Relaxed structures: In3AlAs2Sb2

In In3AlAs2Sb2, one In atom in 12 (site 3 of 3) was replaced by Cd, Hg or Pb. All runs used one cell of 32 atoms, in which the atoms and the lattice relaxed.

In3AlAs2Sb2 (Pm), relaxed in r2SCAN (our DFT code):
{"group": "Pm", "cell": {"a": 7.627, "b": 4.409, "c": 7.659, "beta": 109.59}, "sites": [["Al", "1a", 0.1416, 0, 0.3814], ["As", "1a", 0.4872, 0, 0.4961], ["As", "1b", 0.5012, 0.5, 0.0004], ["In", "1a", 0.6109, 0, 0.8699], ["In", "1b", 0.137, 0.5, 0.8772], ["In", "1b", 0.6109, 0.5, 0.3705], ["Sb", "1a", 0.0034, 0, 0.0142], ["Sb", "1b", 0.0079, 0.5, 0.4905]]}

In3AlAs2Sb2 (Pm), relaxed in PBEsol (our DFT code):
{"group": "Pm", "cell": {"a": 7.592, "b": 4.392, "c": 7.626, "beta": 109.58}, "sites": [["Al", "1a", 0.1417, 0, 0.3816], ["As", "1a", 0.4884, 0, 0.4964], ["As", "1b", 0.5012, 0.5, 0.0004], ["In", "1a", 0.6108, 0, 0.8698], ["In", "1b", 0.1365, 0.5, 0.877], ["In", "1b", 0.6109, 0.5, 0.3704], ["Sb", "1a", 0.003, 0, 0.014], ["Sb", "1b", 0.0075, 0.5, 0.4904]]}

In3AlAs2Sb2 (Pm), relaxed in optPBE-vdW (VASP):
{"group": "Pm", "cell": {"a": 7.741, "b": 4.479, "c": 7.782, "beta": 109.62}, "sites": [["Al", "1b", 0.1412, 0.5, 0.3813], ["As", "1a", 0.5009, 0, 0.0002], ["As", "1b", 0.4862, 0.5, 0.4955], ["In", "1a", 0.1361, 0, 0.8772], ["In", "1a", 0.6115, 0, 0.3705], ["In", "1b", 0.6113, 0.5, 0.8698], ["Sb", "1a", 0.009, 0, 0.4906], ["Sb", "1b", 0.0038, 0.5, 0.015]]}

In3AlAs2Sb2 (Pm), relaxed in r2SCAN+SOC (our DFT code):
{"group": "Pm", "cell": {"a": 7.623, "b": 4.411, "c": 7.653, "beta": 109.57}, "sites": [["Al", "1b", 0.1416, 0.5, 0.3815], ["As", "1a", 0.5012, 0, 0.0003], ["As", "1b", 0.4872, 0.5, 0.496], ["In", "1a", 0.137, 0, 0.8774], ["In", "1a", 0.6109, 0, 0.3705], ["In", "1b", 0.6109, 0.5, 0.8699], ["Sb", "1a", 0.0079, 0, 0.4904], ["Sb", "1b", 0.0033, 0.5, 0.0139]]}

In3AlAs2Sb2 (Pm), relaxed in HSE06 (our DFT code):
{"group": "Pm", "cell": {"a": 7.61, "b": 4.413, "c": 7.62, "beta": 109.46}, "sites": [["Al", "1b", 0.1402, 0.5, 0.3814], ["As", "1a", 0.5007, 0, 0.9995], ["As", "1b", 0.4871, 0.5, 0.4957], ["In", "1a", 0.1358, 0, 0.878], ["In", "1a", 0.6118, 0, 0.3707], ["In", "1b", 0.6125, 0.5, 0.871], ["Sb", "1a", 0.008, 0, 0.4903], ["Sb", "1b", 0.004, 0.5, 0.0134]]}

Cd substituting for In (site 3 of 3) in In3AlAs2Sb2 (Pm), 1 in 12, relaxed in r2SCAN (our DFT code):
32
Lattice="0 8.7654 0 7.6484 -4.3827 -0.013 -2.5251 0 -14.4122" pbc="T T T"
In 5.145 0.037 -11.58
Cd 1.257 2.191 -11.611
In 5.145 4.346 -11.58
In 1.25 6.574 -11.571
As 3.838 -2.191 -10.857
As 3.805 2.191 -10.851
As 0.017 0.009 -10.713
As 0.017 4.373 -10.713
Al -0.006 -0.018 -8.262
In 3.877 2.191 -8.261
Al -0.006 4.4 -8.262
In 3.856 -2.191 -8.248
Sb -1.168 2.191 -7.275
Sb 2.46 0.005 -7.242
Sb 2.46 4.377 -7.242
Sb -1.173 6.574 -7.221
In 6.377 -2.191 -4.444
In 2.564 0 -4.421
In 6.373 2.191 -4.397
In 2.564 4.383 -4.421
As 1.273 2.191 -3.62
As 1.279 6.574 -3.6
As 5.103 -0.012 -3.521
As 5.103 4.395 -3.521
Al 5.087 0.012 -1.04
In 1.34 2.191 -1.002
Al 5.087 4.37 -1.04
In 1.303 6.574 -0.979
Sb 3.929 -2.191 -0.03
Sb 7.549 -0.013 -0.012
Sb 3.944 2.191 -0.029
Sb 7.549 4.396 -0.012

Cd substituting for In (site 3 of 3) in In3AlAs2Sb2 (Pm), 1 in 12, relaxed in PBEsol (our DFT code):
32
Lattice="0 8.734 0 7.6107 -4.367 -0.0098 -2.5186 0 -14.3567" pbc="T T T"
Sb 4.992 -0.014 -14.362
Sb 4.992 4.381 -14.362
Cd 1.247 2.184 -11.562
In 5.113 0.037 -11.533
In 5.113 4.33 -11.533
In 1.24 6.551 -11.523
As 3.815 -2.184 -10.814
As 3.771 2.184 -10.81
As 0.018 0.018 -10.687
As 0.018 4.349 -10.687
In 3.834 -2.184 -8.214
Al -0.012 -0.018 -8.236
In 3.857 2.184 -8.226
Al -0.012 4.385 -8.236
Sb 2.445 0.006 -7.211
Sb -1.163 2.184 -7.242
Sb 2.445 4.361 -7.211
Sb -1.166 6.551 -7.186
In 6.346 -2.184 -4.421
In 2.549 -0.001 -4.401
In 6.341 2.184 -4.371
In 2.549 4.368 -4.401
As 1.266 2.184 -3.604
As 1.273 6.551 -3.582
As 5.076 -0.012 -3.514
As 5.076 4.379 -3.514
Al 5.056 0.013 -1.038
In 1.334 2.184 -0.997
Al 5.056 4.354 -1.038
In 1.295 6.551 -0.972
Sb 3.912 -2.184 -0.021
Sb 3.925 2.184 -0.008

Cd substituting for In (site 3 of 3) in In3AlAs2Sb2 (Pm), 1 in 12, relaxed in optPBE-vdW (VASP):
32
Lattice="0 8.9117 0 7.7718 -4.4559 -0.0131 -2.5661 0 -14.6356" pbc="T T T"
In 5.228 0.039 -11.76
Cd 1.27 2.228 -11.802
In 5.228 4.417 -11.76
In 1.268 6.684 -11.752
As 3.9 -2.228 -11.027
As 3.857 2.228 -11.02
As 0.02 0.014 -10.873
As 0.02 4.442 -10.873
In 3.916 -2.228 -8.376
Al -0.007 -0.018 -8.386
In 3.938 2.228 -8.386
Al -0.007 4.474 -8.386
Sb 2.495 0.005 -7.357
Sb -1.184 2.228 -7.394
Sb 2.495 4.451 -7.357
Sb -1.188 6.684 -7.336
In 6.481 -2.228 -4.515
In 2.606 -0.001 -4.49
In 6.477 2.228 -4.463
In 2.606 4.457 -4.49
As 1.294 2.228 -3.676
As 1.302 6.684 -3.651
As 5.187 -0.013 -3.57
As 5.187 4.468 -3.57
Al 5.169 0.011 -1.056
Al 5.169 4.445 -1.056
In 1.365 2.228 -1.017
In 1.322 6.684 -0.988
Sb 3.997 -2.228 -0.035
Sb 7.668 -0.016 -0.014
Sb 4.015 2.228 -0.032
Sb 7.668 4.472 -0.014

Cd substituting for In (site 3 of 3) in In3AlAs2Sb2 (Pm), 1 in 12, relaxed in HSE06 (our DFT code):
32
Lattice="0 8.7872 0 7.6103 -4.3936 -0.0053 -2.5271 0 -14.4288" pbc="T T T"
Sb 4.986 -0.012 -14.43
Sb 4.986 4.406 -14.43
In 5.103 0.034 -11.592
Cd 1.242 2.197 -11.627
In 5.103 4.36 -11.592
In 1.231 6.59 -11.584
As 3.812 -2.197 -10.856
As 3.787 2.197 -10.847
As 0.01 0.006 -10.726
As 0.01 4.387 -10.726
Al -0.02 -0.019 -8.271
In 3.838 2.197 -8.259
Al -0.02 4.412 -8.271
In 3.82 -2.197 -8.249
Sb -1.166 2.197 -7.28
Sb 2.442 0.004 -7.243
Sb 2.442 4.39 -7.243
Sb -1.172 6.59 -7.224
In 6.344 -2.197 -4.445
In 2.543 -0.001 -4.426
In 6.339 2.197 -4.396
In 2.543 4.394 -4.426
As 1.269 2.197 -3.618
As 1.275 6.59 -3.597
As 5.078 -0.013 -3.527
As 5.078 4.406 -3.527
Al 5.056 0.011 -1.042
In 1.322 2.197 -1.001
Al 5.056 4.383 -1.042
In 1.287 6.59 -0.978
Sb 3.914 -2.197 -0.023
Sb 3.93 2.197 -0.027

Hg substituting for In (site 3 of 3) in In3AlAs2Sb2 (Pm), 1 in 12, relaxed in r2SCAN (our DFT code):
32
Lattice="0 8.7669 0 7.654 -4.3834 -0.0125 -2.5279 0 -14.4039" pbc="T T T"
In 5.144 0.033 -11.578
Hg 1.246 2.192 -11.628
In 5.144 4.351 -11.578
In 1.259 6.575 -11.573
As 3.841 -2.192 -10.846
As 3.804 2.192 -10.842
As 0.015 0.006 -10.707
As 0.015 4.377 -10.707
Al -0.001 -0.013 -8.251
In 3.876 2.192 -8.251
Al -0.001 4.396 -8.251
In 3.859 -2.192 -8.237
Sb -1.171 2.192 -7.27
Sb 2.462 0.005 -7.236
Sb 2.462 4.378 -7.236
Sb -1.174 6.575 -7.223
In 6.382 -2.192 -4.438
In 2.566 0 -4.415
In 6.378 2.192 -4.397
In 2.566 4.384 -4.415
As 1.273 2.192 -3.616
As 1.279 6.575 -3.598
As 5.106 -0.01 -3.518
As 5.106 4.394 -3.518
Al 5.097 0.008 -1.035
In 1.338 2.192 -0.997
Al 5.097 4.375 -1.035
In 1.305 6.575 -0.978
Sb 3.931 -2.192 -0.034
Sb 7.556 -0.011 -0.012
Sb 3.945 2.192 -0.034
Sb 7.556 4.395 -0.012

Hg substituting for In (site 3 of 3) in In3AlAs2Sb2 (Pm), 1 in 12, relaxed in PBEsol (our DFT code):
32
Lattice="0 8.7362 0 7.6171 -4.3681 -0.0094 -2.5215 0 -14.3497" pbc="T T T"
Sb 4.996 -0.012 -14.355
Sb 4.996 4.38 -14.355
Hg 1.242 2.184 -11.571
In 5.114 0.032 -11.53
In 5.114 4.336 -11.53
In 1.248 6.552 -11.525
As 3.818 -2.184 -10.804
As 3.773 2.184 -10.8
As 0.017 0.016 -10.682
As 0.017 4.352 -10.682
In 3.837 -2.184 -8.203
Al -0.007 -0.013 -8.227
In 3.857 2.184 -8.215
Al -0.007 4.381 -8.227
Sb 2.448 0.005 -7.205
Sb -1.167 2.184 -7.239
Sb 2.448 4.363 -7.205
Sb -1.168 6.552 -7.19
In 6.35 -2.184 -4.417
In 2.55 0 -4.396
In 6.347 2.184 -4.372
In 2.55 4.369 -4.396
As 1.266 2.184 -3.601
As 1.273 6.552 -3.582
As 5.08 -0.01 -3.512
As 5.08 4.378 -3.512
Al 5.065 0.011 -1.035
In 1.331 2.184 -0.992
Al 5.065 4.357 -1.035
In 1.298 6.552 -0.971
Sb 3.914 -2.184 -0.025
Sb 3.925 2.184 -0.013

Hg substituting for In (site 3 of 3) in In3AlAs2Sb2 (Pm), 1 in 12, relaxed in optPBE-vdW (VASP):
32
Lattice="0 8.9169 0 7.7806 -4.4584 -0.0133 -2.5687 0 -14.6304" pbc="T T T"
In 5.229 0.035 -11.759
Hg 1.255 2.229 -11.832
In 5.229 4.423 -11.759
In 1.28 6.688 -11.756
As 3.905 -2.229 -11.018
As 3.86 2.229 -11.012
As 0.017 0.006 -10.865
As 0.017 4.452 -10.865
In 3.92 -2.229 -8.366
Al -0.002 -0.014 -8.375
In 3.939 2.229 -8.377
Al -0.002 4.473 -8.375
Sb 2.5 0.004 -7.352
Sb -1.188 2.229 -7.392
Sb 2.5 4.454 -7.352
Sb -1.19 6.688 -7.338
In 6.49 -2.229 -4.513
In 2.61 -0.001 -4.484
In 6.486 2.229 -4.463
In 2.61 4.459 -4.484
As 1.295 2.229 -3.674
As 5.194 -0.012 -3.568
As 5.194 4.471 -3.568
As 1.303 6.688 -3.65
Al 5.184 0.004 -1.054
Al 5.184 4.454 -1.054
In 1.359 2.229 -1.012
In 1.326 6.688 -0.986
Sb 4.018 2.229 -0.051
Sb 4.001 -2.229 -0.038
Sb 7.678 -0.013 -0.013
Sb 7.678 4.471 -0.013

Hg substituting for In (site 3 of 3) in In3AlAs2Sb2 (Pm), 1 in 12, relaxed in HSE06 (our DFT code):
32
Lattice="0 8.7882 0 7.6146 -4.3941 -0.0079 -2.5236 0 -14.4163" pbc="T T T"
Sb 4.996 -0.01 -14.422
Sb 4.996 4.404 -14.422
In 5.107 0.027 -11.591
Hg 1.241 2.197 -11.637
In 5.107 4.367 -11.591
In 1.242 6.591 -11.583
As 3.818 -2.197 -10.845
As 3.792 2.197 -10.84
As 0.016 0.008 -10.719
As 0.016 4.386 -10.719
Al -0.014 -0.013 -8.26
In 3.837 2.197 -8.25
Al -0.014 4.407 -8.26
In 3.825 -2.197 -8.237
Sb -1.167 2.197 -7.271
Sb 2.446 0.003 -7.236
Sb 2.446 4.391 -7.236
Sb -1.171 6.591 -7.227
In 6.349 -2.197 -4.438
In 2.546 -0.001 -4.419
In 6.344 2.197 -4.398
In 2.546 4.395 -4.419
As 1.272 2.197 -3.614
As 1.276 6.591 -3.597
As 5.082 -0.01 -3.523
As 5.082 4.404 -3.523
Al 5.063 0.009 -1.037
In 1.319 2.197 -0.995
Al 5.063 4.385 -1.037
In 1.29 6.591 -0.978
Sb 3.915 -2.197 -0.028
Sb 3.929 2.197 -0.025

Pb substituting for In (site 3 of 3) in In3AlAs2Sb2 (Pm), 1 in 12, relaxed in r2SCAN (our DFT code):
32
Lattice="0 8.8871 0 7.674 -4.4435 -0.0174 -2.5254 0 -14.4064" pbc="T T T"
In 5.128 0.017 -11.624
Pb 1.203 2.222 -11.617
In 5.128 4.427 -11.624
In 1.348 6.665 -11.63
As 3.891 -2.222 -10.82
As 3.879 2.222 -10.809
As -0.033 -0.149 -10.661
As -0.033 4.593 -10.661
In 3.866 -2.222 -8.193
Al -0.005 -0.039 -8.185
In 3.845 2.222 -8.182
Al -0.005 4.483 -8.185
Sb -1.155 2.222 -7.293
Sb 2.476 -0.01 -7.234
Sb 2.476 4.453 -7.234
Sb -1.201 6.665 -7.198
In 6.413 -2.222 -4.454
In 2.569 -0.006 -4.402
In 6.388 2.222 -4.372
In 2.569 4.449 -4.402
As 1.292 2.222 -3.637
As 1.289 6.665 -3.61
As 5.131 -0.023 -3.534
As 5.131 4.467 -3.534
Al 5.148 -0.031 -1.057
Al 5.148 4.475 -1.057
In 1.301 2.222 -1.014
In 1.302 6.665 -0.99
Sb 3.979 2.222 -0.203
Sb 3.947 -2.222 -0.073
Sb 7.606 -0.004 -0.045
Sb 7.606 4.447 -0.045

Pb substituting for In (site 3 of 3) in In3AlAs2Sb2 (Pm), 1 in 12, relaxed in PBEsol (our DFT code):
32
Lattice="0 8.853 0 7.6407 -4.4265 -0.0156 -2.5176 0 -14.3398" pbc="T T T"
In 5.105 0.016 -11.57
Pb 1.195 2.213 -11.56
In 5.105 4.41 -11.57
In 1.348 6.64 -11.578
As 3.877 -2.213 -10.766
As 3.858 2.213 -10.761
As -0.03 -0.148 -10.622
As -0.03 4.574 -10.622
In 3.849 -2.213 -8.147
Al -0.007 -0.04 -8.148
In 3.827 2.213 -8.144
Al -0.007 4.466 -8.148
Sb -1.149 2.213 -7.258
Sb 2.465 -0.009 -7.197
Sb 2.465 4.436 -7.197
Sb -1.199 6.64 -7.164
In 6.383 -2.213 -4.432
In 2.556 -0.005 -4.379
In 2.556 4.431 -4.379
In 6.356 2.213 -4.349
As 1.284 2.213 -3.618
As 1.28 6.64 -3.595
As 5.106 -0.023 -3.523
As 5.106 4.45 -3.523
Al 5.122 -0.033 -1.05
In 1.296 2.213 -1.004
Al 5.122 4.46 -1.05
In 1.293 6.64 -0.984
Sb 3.961 2.213 -0.192
Sb 3.925 -2.213 -0.069
Sb 7.573 -0.004 -0.042
Sb 7.573 4.43 -0.042

Pb substituting for In (site 3 of 3) in In3AlAs2Sb2 (Pm), 1 in 12, relaxed in optPBE-vdW (VASP):
32
Lattice="0 9.0219 0 7.7967 -4.5109 -0.0199 -2.5616 0 -14.6238" pbc="T T T"
In 5.214 0.016 -11.803
Pb 1.228 2.255 -11.801
In 5.214 4.495 -11.803
In 1.375 6.766 -11.814
As 3.956 -2.255 -10.978
As 3.942 2.255 -10.972
As -0.025 -0.145 -10.817
As -0.025 4.656 -10.817
In 3.925 -2.255 -8.308
Al -0.002 -0.037 -8.307
In 3.908 2.255 -8.303
Al -0.002 4.548 -8.307
Sb -1.171 2.255 -7.409
Sb 2.512 -0.008 -7.345
Sb 2.512 4.519 -7.345
Sb -1.213 6.766 -7.318
In 6.518 -2.255 -4.528
In 2.615 -0.005 -4.47
In 2.615 4.516 -4.47
In 6.494 2.255 -4.449
As 1.314 2.255 -3.689
As 1.311 6.766 -3.664
As 5.218 -0.023 -3.582
As 5.218 4.534 -3.582
Al 5.229 -0.033 -1.073
Al 5.229 4.543 -1.073
In 1.32 2.255 -1.024
In 1.318 6.766 -1.002
Sb 4.044 2.255 -0.212
Sb 4.009 -2.255 -0.084
Sb 7.722 -0.004 -0.05
Sb 7.722 4.515 -0.05

Pb substituting for In (site 3 of 3) in In3AlAs2Sb2 (Pm), 1 in 12, relaxed in r2SCAN+SOC (our DFT code):
32
Lattice="0 8.8852 0 7.6715 -4.4426 -0.0168 -2.5257 0 -14.4011" pbc="T T T"
In 5.127 0.014 -11.62
Pb 1.211 2.221 -11.612
In 5.127 4.429 -11.62
In 1.343 6.664 -11.623
As 3.887 -2.221 -10.816
As 3.881 2.221 -10.805
As -0.031 -0.144 -10.659
As -0.031 4.587 -10.659
In 3.864 -2.221 -8.19
Al -0.005 -0.037 -8.182
In 3.843 2.221 -8.179
Al -0.005 4.48 -8.182
Sb -1.156 2.221 -7.289
Sb 2.475 -0.009 -7.231
Sb 2.475 4.452 -7.231
Sb -1.201 6.664 -7.198
In 6.409 -2.221 -4.45
In 2.568 -0.005 -4.4
In 6.386 2.221 -4.372
In 2.568 4.448 -4.4
As 1.291 2.221 -3.634
As 1.288 6.664 -3.609
As 5.129 -0.022 -3.533
As 5.129 4.465 -3.533
Al 5.144 -0.031 -1.056
Al 5.144 4.474 -1.056
In 1.299 2.221 -1.012
In 1.301 6.664 -0.99
Sb 3.975 2.221 -0.199
Sb 3.944 -2.221 -0.071
Sb 7.602 -0.003 -0.044
Sb 7.602 4.446 -0.044
